Monoclinic Ba2SrIn2As2P2 from first principles

This crystal was built from Ba2SrIn2As4 (C2/m) by replacing 50% of the As by P in an ordered pattern.

The geometry is from HSE06 (VASP, 520 eV cutoff) under symmetry constraints. Values from r2SCAN (VASP) and the machine-learned potential MACE-MPA-0+D3(BJ) follow a separate relaxation.

Computing times, on virtual CPUs of a shared AMD EPYC server
Method | k-points | One run
HSE06 (VASP) | 3×2×3 | 7.7 min on 16 CPUs
r2SCAN (VASP) | 6×4×6 | 3.5 min on 8 CPUs
TASK (VASP) | 6×4×6 | 48 min on 2 CPUs
r2SCAN0 (VASP) | 3×2×3 | 2.9 min on 16 CPUs
MACE-MPA-0+D3(BJ) | n/a | under 1 s on 1 CPU
One run is the wall time to compute the 9-atom cell from scratch, at fixed geometry with those k-points, plus any analysis of its bands, orbitals and charges, which differs between methods. Semilocal runs correct the energies, forces and stresses of HSE06 (VASP) for a coarse k-mesh, and a single run's time leaves them out.

The formation energy's elemental references include orthorhombic P. The HSE06 k-mesh is coarse, which can put its gap about 0.1 eV off.

Property | HSE06 | r2SCAN | MACE-MPA-0+D3(BJ)
Band gap (eV) | 1.01 | 0.65 | n/a
Formation energy (eV/atom) | −0.946 | −1.020 | −0.823
Volume per atom (Å³) | 29.24 | 29.40 | 28.64
Bulk modulus (GPa) | n/a | n/a | 44
Harmonic-mean hole mass (m_e) | n/a | 0.69 | n/a

In HSE06 the gap is nearly direct. r2SCAN0 typically makes a semiconductor's gap 0.7 eV too wide. The hybrid r2SCAN0 in the program VASP disagrees on the band gap, giving 1.83 eV. PBEsol in the program VASP disagrees on the band gap, giving 0.22 eV.

At 0 K, MACE-MPA-0+D3(BJ) finds no imaginary vibration in a supercell of 18 atoms. Its HSE06 energy of mixing from Ba2SrIn2As4 and Ba2SrIn2P4 in the C2/m structure is +4 meV/atom.

Monoclinic, Cm (No. 8), with a = 16.596 Å, b = 4.291 Å, c = 7.830 Å, β = 109.3°
P 2a (0.7856, 0, 0.805), 2a (0.4728, 0, 0.263)
As 2a (0.2142, 0, 0.205), 2a (0.5232, 0, 0.730)
Sr 2a (0.0001, 0, 0.005)
In 2a (0.6699, 0, 0.984), 2a (0.3327, 0, 0.011)
Ba 2a (0.8780, 0, 0.450), 2a (0.1235, 0, 0.547)